Relaxed structures: ScAlN2

In ScAlN2, every Al atom was replaced by B, Ga or In. Each began in the structure of ScAlN2, and the atoms and the lattice relaxed within its symmetry.

ScAlN2 (R3m), relaxed in optB88-vdW (VASP):
{"group": "R3m", "cell": {"a": 3.263, "c": 32.599}, "sites": [["Al", "3a", 0, 0, 0.0039], ["Al", "3a", 0, 0, 0.7472], ["N", "3a", 0, 0, 0.0624], ["N", "3a", 0, 0, 0.319], ["N", "3a", 0, 0, 0.562], ["N", "3a", 0, 0, 0.8054], ["Sc", "3a", 0, 0, 0.2534], ["Sc", "3a", 0, 0, 0.4968]]}

ScAlN2 (R3m), relaxed in TM (VASP):
{"group": "R3m", "cell": {"a": 3.252, "c": 32.539}, "sites": [["Al", "3a", 0, 0, 0.2531], ["Al", "3a", 0, 0, 0.9958], ["N", "3a", 0, 0, 0.1952], ["N", "3a", 0, 0, 0.4381], ["N", "3a", 0, 0, 0.6804], ["N", "3a", 0, 0, 0.9376], ["Sc", "3a", 0, 0, 0.5034], ["Sc", "3a", 0, 0, 0.7463]]}

ScBN2 (R3m), unstable to distortion according to a learned potential, relaxed in r2SCAN (our DFT code):
{"group": "R3m", "cell": {"a": 3.0, "c": 30.544}, "sites": [["B", "3a", 0, 0, 0.011], ["B", "3a", 0, 0, 0.745], ["N", "3a", 0, 0, 0.0607], ["N", "3a", 0, 0, 0.3277], ["N", "3a", 0, 0, 0.5603], ["N", "3a", 0, 0, 0.794], ["Sc", "3a", 0, 0, 0.2587], ["Sc", "3a", 0, 0, 0.4925]]}

ScBN2 (R3m), unstable to distortion according to a learned potential, relaxed in PBEsol (our DFT code):
{"group": "R3m", "cell": {"a": 2.971, "c": 30.558}, "sites": [["B", "3a", 0, 0, 0.0108], ["B", "3a", 0, 0, 0.7446], ["N", "3a", 0, 0, 0.0607], ["N", "3a", 0, 0, 0.3279], ["N", "3a", 0, 0, 0.5604], ["N", "3a", 0, 0, 0.7939], ["Sc", "3a", 0, 0, 0.2589], ["Sc", "3a", 0, 0, 0.4928]]}

ScBN2 (R3m), unstable to distortion according to a learned potential, relaxed in optB88-vdW (VASP):
{"group": "R3m", "cell": {"a": 3.006, "c": 30.698}, "sites": [["B", "3a", 0, 0, 0.2551], ["B", "3a", 0, 0, 0.989], ["N", "3a", 0, 0, 0.2062], ["N", "3a", 0, 0, 0.4397], ["N", "3a", 0, 0, 0.6722], ["N", "3a", 0, 0, 0.9394], ["Sc", "3a", 0, 0, 0.5073], ["Sc", "3a", 0, 0, 0.7411]]}

ScBN2 (R3m), unstable to distortion according to a learned potential, relaxed in TM (VASP):
{"group": "R3m", "cell": {"a": 2.991, "c": 30.735}, "sites": [["B", "3a", 0, 0, 0.2556], ["B", "3a", 0, 0, 0.9889], ["N", "3a", 0, 0, 0.2066], ["N", "3a", 0, 0, 0.4397], ["N", "3a", 0, 0, 0.6717], ["N", "3a", 0, 0, 0.9394], ["Sc", "3a", 0, 0, 0.5074], ["Sc", "3a", 0, 0, 0.7407]]}

ScGaN2 (R3m), relaxed in r2SCAN (our DFT code):
{"group": "R3m", "cell": {"a": 3.307, "c": 32.669}, "sites": [["Ga", "3a", 0, 0, 0.0029], ["Ga", "3a", 0, 0, 0.748], ["N", "3a", 0, 0, 0.0626], ["N", "3a", 0, 0, 0.3173], ["N", "3a", 0, 0, 0.5621], ["N", "3a", 0, 0, 0.8075], ["Sc", "3a", 0, 0, 0.2523], ["Sc", "3a", 0, 0, 0.4973]]}

ScGaN2 (R3m), relaxed in PBEsol (our DFT code):
{"group": "R3m", "cell": {"a": 3.296, "c": 32.564}, "sites": [["Ga", "3a", 0, 0, 0.2519], ["Ga", "3a", 0, 0, 0.9974], ["N", "3a", 0, 0, 0.1922], ["N", "3a", 0, 0, 0.4378], ["N", "3a", 0, 0, 0.683], ["N", "3a", 0, 0, 0.9374], ["Sc", "3a", 0, 0, 0.5025], ["Sc", "3a", 0, 0, 0.7478]]}

ScGaN2 (R3m), relaxed in optB88-vdW (VASP):
{"group": "R3m", "cell": {"a": 3.327, "c": 32.834}, "sites": [["Ga", "3a", 0, 0, 0.0026], ["Ga", "3a", 0, 0, 0.7482], ["N", "3a", 0, 0, 0.0626], ["N", "3a", 0, 0, 0.3168], ["N", "3a", 0, 0, 0.5622], ["N", "3a", 0, 0, 0.808], ["Sc", "3a", 0, 0, 0.2521], ["Sc", "3a", 0, 0, 0.4976]]}

ScInN2 (R3m), relaxed in r2SCAN (our DFT code):
{"group": "R3m", "cell": {"a": 3.497, "c": 34.003}, "sites": [["In", "3a", 0, 0, 0.001], ["In", "3a", 0, 0, 0.2486], ["N", "3a", 0, 0, 0.1846], ["N", "3a", 0, 0, 0.4375], ["N", "3a", 0, 0, 0.6899], ["N", "3a", 0, 0, 0.9375], ["Sc", "3a", 0, 0, 0.4994], ["Sc", "3a", 0, 0, 0.7513]]}

ScInN2 (R3m), relaxed in PBEsol (our DFT code):
{"group": "R3m", "cell": {"a": 3.483, "c": 33.818}, "sites": [["In", "3a", 0, 0, 0.7516], ["In", "3a", 0, 0, 0.9988], ["N", "3a", 0, 0, 0.0625], ["N", "3a", 0, 0, 0.3098], ["N", "3a", 0, 0, 0.5625], ["N", "3a", 0, 0, 0.8157], ["Sc", "3a", 0, 0, 0.2484], ["Sc", "3a", 0, 0, 0.5007]]}

ScInN2 (R3m), relaxed in optB88-vdW (VASP):
{"group": "R3m", "cell": {"a": 3.516, "c": 34.15}, "sites": [["In", "3a", 0, 0, 0.0012], ["In", "3a", 0, 0, 0.2484], ["N", "3a", 0, 0, 0.1841], ["N", "3a", 0, 0, 0.4375], ["N", "3a", 0, 0, 0.6904], ["N", "3a", 0, 0, 0.9375], ["Sc", "3a", 0, 0, 0.4992], ["Sc", "3a", 0, 0, 0.7517]]}

ScInN2 (R3m), relaxed in TM (VASP):
{"group": "R3m", "cell": {"a": 3.505, "c": 34.029}, "sites": [["In", "3a", 0, 0, 0.001], ["In", "3a", 0, 0, 0.2486], ["N", "3a", 0, 0, 0.1845], ["N", "3a", 0, 0, 0.4375], ["N", "3a", 0, 0, 0.6899], ["N", "3a", 0, 0, 0.9375], ["Sc", "3a", 0, 0, 0.4995], ["Sc", "3a", 0, 0, 0.7514]]}

ScGaN2 (R3m), held on the lattice of ScAlN2, relaxed in r2SCAN (our DFT code):
{"group": "R3m", "cell": {"a": 3.252, "c": 32.469}, "sites": [["Ga", "3a", 0, 0, 0.2521], ["Ga", "3a", 0, 0, 0.9971], ["N", "3a", 0, 0, 0.1928], ["N", "3a", 0, 0, 0.438], ["N", "3a", 0, 0, 0.6826], ["N", "3a", 0, 0, 0.9375], ["Sc", "3a", 0, 0, 0.5025], ["Sc", "3a", 0, 0, 0.7473]]}

ScGaN2 (R3m), held on the lattice of ScAlN2, relaxed in PBEsol (our DFT code):
{"group": "R3m", "cell": {"a": 3.245, "c": 32.375}, "sites": [["Ga", "3a", 0, 0, 0.0027], ["Ga", "3a", 0, 0, 0.748], ["N", "3a", 0, 0, 0.0624], ["N", "3a", 0, 0, 0.3171], ["N", "3a", 0, 0, 0.5621], ["N", "3a", 0, 0, 0.8075], ["Sc", "3a", 0, 0, 0.2525], ["Sc", "3a", 0, 0, 0.4977]]}

ScGaN2 (R3m), held on the lattice of ScAlN2, relaxed in optB88-vdW (VASP):
{"group": "R3m", "cell": {"a": 3.263, "c": 32.599}, "sites": [["Ga", "3a", 0, 0, 0.0027], ["Ga", "3a", 0, 0, 0.748], ["N", "3a", 0, 0, 0.0624], ["N", "3a", 0, 0, 0.317], ["N", "3a", 0, 0, 0.562], ["N", "3a", 0, 0, 0.8076], ["Sc", "3a", 0, 0, 0.2525], ["Sc", "3a", 0, 0, 0.4978]]}

ScGaN2 (R3m), held on the lattice of ScAlN2, relaxed in TM (VASP):
{"group": "R3m", "cell": {"a": 3.253, "c": 32.538}, "sites": [["Ga", "3a", 0, 0, 0.2523], ["Ga", "3a", 0, 0, 0.997], ["N", "3a", 0, 0, 0.193], ["N", "3a", 0, 0, 0.438], ["N", "3a", 0, 0, 0.6825], ["N", "3a", 0, 0, 0.9376], ["Sc", "3a", 0, 0, 0.5024], ["Sc", "3a", 0, 0, 0.7471]]}
